Orthorhombic MgSi2O4 from first principles

This crystal was built from MgSn2O4 (Imma) by replacing Sn by Si.

How was it computed?
The geometry is from LDA (VASP, 520 eV cutoff) under symmetry constraints. Values from the machine-learned potential MACE-MPA-0 follow a separate relaxation.

Computing times, on virtual CPUs of a shared server
Method | k-points | One run
LDA (VASP) | 5×5×5 | 2.2 min on 1 CPU
MACE-MPA-0 | n/a | under 1 s on 1 CPU
One run is the wall time to compute the 14-atom cell from scratch, at fixed geometry with those k-points, plus any analysis of its bands, orbitals and charges, which differs between methods.

In LDA, the valence edge lies off the points of symmetry and was only roughly located, which at times puts the hole mass 10% or more off.

Where are the atoms?
Orthorhombic, Imma (No. 74), with a = 5.266 Å, b = 6.963 Å, c = 7.871 Å
O 8i (0.245, 1/4, 0.017), 8h (0, 0.082, 0.258)
Mg 4b (0, 0, 1/2)
Si 4e (0, 3/4, 0.129), 4c (1/4, 1/4, 1/4)

Mg has 6 O at 1.99 to 2.20 Å.

What does the calculation predict?
Property | LDA | MACE-MPA-0
Band gap (eV) | 1.26 | n/a
Formation energy (eV/atom) | −2.635 | −2.373
Volume per atom (Å³) | 10.31 | 10.93
Bulk modulus (GPa) | n/a | 98
Harmonic-mean electron mass (m_e) | 0.568 | n/a
Harmonic-mean hole mass (m_e) | 0.66 | n/a

In LDA the gap is indirect; the valence edge is mainly O p and Si s; the conduction edge is mainly Si p and Si s.

What is known of its stability?
At 0 K, MACE-MPA-0 finds no imaginary vibration at the zone centre.